Relaxed structures: HfTiSe2Te2

Biaxial strain was applied to a sheet of HfTiSe2Te2 in its plane. Positive strain is tensile. Only the atoms relaxed in the strained cells.

A sheet of HfTiSe2Te2, relaxed in PBE (Quantum ESPRESSO):
6
Lattice="6.5364 0 0 0 3.762 0 0 0 16.3212" pbc="T T F"
Te 2.134 0 6.484
Te 5.485 1.881 6.514
Ti 0.005 0 8.333
Hf 3.267 1.881 8.388
Se 4.429 0 9.839
Se 1.021 1.881 9.769

A sheet of HfTiSe2Te2, -2% biaxial strain in its plane, relaxed in PBE (Quantum ESPRESSO):
6
Lattice="6.4064 0 0 0 3.6872 0 0 0 16.3212" pbc="T T F"
Te 2.09 0 6.449
Te 5.373 1.844 6.481
Ti 0.005 0 8.329
Hf 3.202 1.844 8.387
Se 1.001 1.844 9.806
Se 4.346 0 9.875

A sheet of HfTiSe2Te2, -1% biaxial strain in its plane, relaxed in PBE (Quantum ESPRESSO):
6
Lattice="6.4718 0 0 0 3.7248 0 0 0 16.3212" pbc="T T F"
Te 2.112 0 6.467
Te 5.429 1.862 6.498
Ti 0.005 0 8.33
Hf 3.234 1.862 8.388
Se 1.011 1.862 9.787
Se 4.388 0 9.857

A sheet of HfTiSe2Te2, +1% biaxial strain in its plane, relaxed in PBE (Quantum ESPRESSO):
6
Lattice="6.6025 0 0 0 3.8001 0 0 0 16.3212" pbc="T T F"
Te 2.156 0 6.501
Te 5.544 1.9 6.532
Ti 0.002 0 8.337
Hf 3.298 1.9 8.387
Se 4.472 0 9.819
Se 1.033 1.9 9.75

A sheet of HfTiSe2Te2, +2% biaxial strain in its plane, relaxed in PBE (Quantum ESPRESSO):
6
Lattice="6.6679 0 0 0 3.8377 0 0 0 16.3212" pbc="T T F"
Te 2.176 0 6.519
Te 5.598 1.919 6.549
Ti 0.005 0 8.339
Hf 3.332 1.919 8.388
Se 1.044 1.919 9.732
Se 4.514 0 9.8
